Relaxed structures: Ga3P2As

In Ga3P2As, one Ga atom in 24 (site 2 of 6) was replaced by Al, In or Sn. All runs used one cell of 48 atoms, in which the atoms and the lattice relaxed.

Ga3P2As (P3m1), relaxed in r2SCAN:
{"group": "P3m1", "cell": {"a": 3.893, "c": 19.261}, "sites": [["As", "1c", "2/3", "1/3", 0.1229], ["As", "1c", "2/3", "1/3", 0.4591], ["Ga", "1a", 0, 0, 0.1685], ["Ga", "1a", 0, 0, 0.5047], ["Ga", "1a", 0, 0, 0.8319], ["Ga", "1c", "2/3", "1/3", 0.3317], ["Ga", "1c", "2/3", "1/3", 0.6681], ["Ga", "1c", "2/3", "1/3", 0.9954], ["P", "1a", 0, 0, 0.2914], ["P", "1a", 0, 0, 0.6276], ["P", "1a", 0, 0, 0.9552], ["P", "1c", "2/3", "1/3", 0.7913]]}

Ga3P2As (P3m1), relaxed in PBEsol:
{"group": "P3m1", "cell": {"a": 3.884, "c": 19.21}, "sites": [["As", "1b", "1/3", "2/3", 0.1228], ["As", "1b", "1/3", "2/3", 0.4592], ["Ga", "1b", "1/3", "2/3", 0.3316], ["Ga", "1b", "1/3", "2/3", 0.6682], ["Ga", "1b", "1/3", "2/3", 0.9952], ["Ga", "1c", "2/3", "1/3", 0.1685], ["Ga", "1c", "2/3", "1/3", 0.5049], ["Ga", "1c", "2/3", "1/3", 0.8318], ["P", "1b", "1/3", "2/3", 0.7914], ["P", "1c", "2/3", "1/3", 0.2915], ["P", "1c", "2/3", "1/3", 0.6278], ["P", "1c", "2/3", "1/3", 0.9551]]}

Al substituting for Ga (site 2 of 6) in Ga3P2As (P3m1), 1 in 24, relaxed in r2SCAN:
{"group": "P3m1", "cell": {"a": 7.787, "c": 19.264}, "sites": [["Al", "1a", 0, 0, 0.9951], ["As", "1a", 0, 0, 0.1227], ["As", "1a", 0, 0, 0.4592], ["As", "3d", 0.0002, 0.5001, 0.123], ["As", "3d", 0.5, 0, 0.4592], ["Ga", "1a", 0, 0, 0.3317], ["Ga", "1a", 0, 0, 0.6681], ["Ga", "1c", "2/3", "1/3", 0.1684], ["Ga", "1c", "2/3", "1/3", 0.5047], ["Ga", "1c", "2/3", "1/3", 0.832], ["Ga", "3d", 0.0003, 0.5001, 0.9955], ["Ga", "3d", 0.1665, 0.333, 0.1686], ["Ga", "3d", 0.1667, 0.3333, 0.5047], ["Ga", "3d", 0.1668, 0.3336, 0.8319], ["Ga", "3d", 0.5, 0, 0.6681], ["Ga", "3d", 0.5, 0.0001, 0.3317], ["P", "1a", 0, 0, 0.7913], ["P", "1c", "2/3", "1/3", 0.2914], ["P", "1c", "2/3", "1/3", 0.6276], ["P", "1c", "2/3", "1/3", 0.9553], ["P", "3d", 0.1667, 0.3333, 0.2915], ["P", "3d", 0.1667, 0.3333, 0.6276], ["P", "3d", 0.1668, 0.3336, 0.9551], ["P", "3d", 0.5001, 0.0001, 0.7913]]}

Al substituting for Ga (site 2 of 6) in Ga3P2As (P3m1), 1 in 24, relaxed in PBEsol:
{"group": "P3m1", "cell": {"a": 7.771, "c": 19.215}, "sites": [["Al", "1a", 0, 0, 0.9948], ["As", "1a", 0, 0, 0.1226], ["As", "1a", 0, 0, 0.4592], ["As", "3d", 0.0003, 0.5001, 0.1229], ["As", "3d", 0.5, 0, 0.4592], ["Ga", "1a", 0, 0, 0.3317], ["Ga", "1a", 0, 0, 0.6682], ["Ga", "1c", "2/3", "1/3", 0.1684], ["Ga", "1c", "2/3", "1/3", 0.5049], ["Ga", "1c", "2/3", "1/3", 0.8319], ["Ga", "3d", 0.0002, 0.5001, 0.9953], ["Ga", "3d", 0.1665, 0.333, 0.1687], ["Ga", "3d", 0.1667, 0.3333, 0.5049], ["Ga", "3d", 0.1669, 0.3337, 0.8317], ["Ga", "3d", 0.5, 0, 0.6681], ["Ga", "3d", 0.5, 0.0001, 0.3316], ["P", "1a", 0, 0, 0.7914], ["P", "1c", "2/3", "1/3", 0.2915], ["P", "1c", "2/3", "1/3", 0.6278], ["P", "1c", "2/3", "1/3", 0.9552], ["P", "3d", "1/6", 0.3333, 0.6278], ["P", "3d", 0.1667, 0.3334, 0.2916], ["P", "3d", 0.167, 0.334, 0.955], ["P", "3d", 0.5001, 0.0001, 0.7913]]}

In substituting for Ga (site 2 of 6) in Ga3P2As (P3m1), 1 in 24, relaxed in r2SCAN:
{"group": "P3m1", "cell": {"a": 7.812, "c": 19.326}, "sites": [["As", "1a", 0, 0, 0.1308], ["As", "1a", 0, 0, 0.459], ["As", "3d", 0.0001, 0.5001, 0.1229], ["As", "3d", 0.5001, 0.0001, 0.4598], ["Ga", "1a", 0, 0, 0.3316], ["Ga", "1a", 0, 0, 0.6682], ["Ga", "1c", "2/3", "1/3", 0.1686], ["Ga", "1c", "2/3", "1/3", 0.5047], ["Ga", "1c", "2/3", "1/3", 0.8315], ["Ga", "3d", 0.001, 0.5005, 0.9951], ["Ga", "3d", 0.1664, 0.3328, 0.5047], ["Ga", "3d", 0.1679, 0.3357, 0.8301], ["Ga", "3d", 0.1685, 0.3369, 0.1704], ["Ga", "3d", 0.5002, 0.0004, 0.6671], ["Ga", "3d", 0.5002, 0.0004, 0.3327], ["In", "1a", 0, 0, 0.9969], ["P", "1a", 0, 0, 0.7914], ["P", "1c", "2/3", "1/3", 0.2918], ["P", "1c", "2/3", "1/3", 0.6269], ["P", "1c", "2/3", "1/3", 0.955], ["P", "3d", 0.1665, 0.3329, 0.6273], ["P", "3d", 0.1675, 0.335, 0.2929], ["P", "3d", 0.1738, 0.3476, 0.9524], ["P", "3d", 0.5006, 0.0011, 0.7899]]}

In substituting for Ga (site 2 of 6) in Ga3P2As (P3m1), 1 in 24, relaxed in PBEsol:
{"group": "P3m1", "cell": {"a": 7.795, "c": 19.274}, "sites": [["As", "1a", 0, 0, 0.1307], ["As", "1a", 0, 0, 0.4589], ["As", "3d", 0.5, 0, 0.1227], ["As", "3d", 0.5, 0.0001, 0.4598], ["Ga", "1a", 0, 0, 0.3314], ["Ga", "1a", 0, 0, 0.6683], ["Ga", "1c", "2/3", "1/3", 0.1688], ["Ga", "1c", "2/3", "1/3", 0.5049], ["Ga", "1c", "2/3", "1/3", 0.8315], ["Ga", "3d", 0.0007, 0.5004, 0.9949], ["Ga", "3d", 0.1663, 0.3327, 0.5049], ["Ga", "3d", 0.1678, 0.3357, 0.8299], ["Ga", "3d", 0.1686, 0.3372, 0.1704], ["Ga", "3d", 0.5002, 0.0004, 0.6671], ["Ga", "3d", 0.5002, 0.0005, 0.3327], ["In", "1a", 0, 0, 0.9968], ["P", "1a", 0, 0, 0.7915], ["P", "1c", "2/3", "1/3", 0.2919], ["P", "1c", "2/3", "1/3", 0.6271], ["P", "1c", "2/3", "1/3", 0.9549], ["P", "3d", 0.1664, 0.3329, 0.6275], ["P", "3d", 0.1675, 0.335, 0.2929], ["P", "3d", 0.1737, 0.3474, 0.9524], ["P", "3d", 0.5006, 0.0012, 0.7899]]}

Sn substituting for Ga (site 2 of 6) in Ga3P2As (P3m1), 1 in 24, spin-polarized, relaxed in r2SCAN:
{"group": "P3m1", "cell": {"a": 7.834, "c": 19.278}, "sites": [["As", "1a", 0, 0, 0.1303], ["As", "1a", 0, 0, 0.4595], ["As", "3d", 0.0001, 0.5001, 0.4601], ["As", "3d", 0.5004, 0.0007, 0.1232], ["Ga", "1a", 0, 0, 0.332], ["Ga", "1a", 0, 0, 0.6685], ["Ga", "1c", "2/3", "1/3", 0.1697], ["Ga", "1c", "2/3", "1/3", 0.5048], ["Ga", "1c", "2/3", "1/3", 0.8303], ["Ga", "3d", 0.1664, 0.3328, 0.505], ["Ga", "3d", 0.1685, 0.337, 0.8286], ["Ga", "3d", 0.1693, 0.3385, 0.1703], ["Ga", "3d", 0.5001, 0.0001, 0.333], ["Ga", "3d", 0.5003, 0.0006, 0.6671], ["Ga", "3d", 0.5013, 0.0027, 0.9955], ["P", "1a", 0, 0, 0.7925], ["P", "1c", "2/3", "1/3", 0.2926], ["P", "1c", "2/3", "1/3", 0.6274], ["P", "1c", "2/3", "1/3", 0.9543], ["P", "3d", 0.1664, 0.3328, 0.6279], ["P", "3d", 0.1672, 0.3345, 0.2929], ["P", "3d", 0.1773, 0.3545, 0.9517], ["P", "3d", 0.5008, 0.0015, 0.7902], ["Sn", "1a", 0, 0, 0.9938]]}

Sn substituting for Ga (site 2 of 6) in Ga3P2As (P3m1), 1 in 24, spin-polarized, relaxed in PBEsol:
{"group": "P3m1", "cell": {"a": 7.817, "c": 19.221}, "sites": [["As", "1a", 0, 0, 0.1301], ["As", "1a", 0, 0, 0.4595], ["As", "3d", 0.0003, 0.5001, 0.4602], ["As", "3d", 0.5005, 0.0011, 0.1232], ["Ga", "1a", 0, 0, 0.3318], ["Ga", "1a", 0, 0, 0.6687], ["Ga", "1c", "2/3", "1/3", 0.17], ["Ga", "1c", "2/3", "1/3", 0.505], ["Ga", "1c", "2/3", "1/3", 0.83], ["Ga", "3d", 0.1663, 0.3327, 0.5053], ["Ga", "3d", 0.1685, 0.337, 0.8283], ["Ga", "3d", 0.1693, 0.3387, 0.1703], ["Ga", "3d", 0.5, 0, 0.3329], ["Ga", "3d", 0.5003, 0.0006, 0.667], ["Ga", "3d", 0.5017, 0.0033, 0.9954], ["P", "1a", 0, 0, 0.7927], ["P", "1c", "2/3", "1/3", 0.2929], ["P", "1c", "2/3", "1/3", 0.6277], ["P", "1c", "2/3", "1/3", 0.954], ["P", "3d", 0.1664, 0.3327, 0.6282], ["P", "3d", 0.1672, 0.3344, 0.2929], ["P", "3d", 0.1776, 0.3551, 0.9515], ["P", "3d", 0.5008, 0.0016, 0.7902], ["Sn", "1a", 0, 0, 0.9933]]}
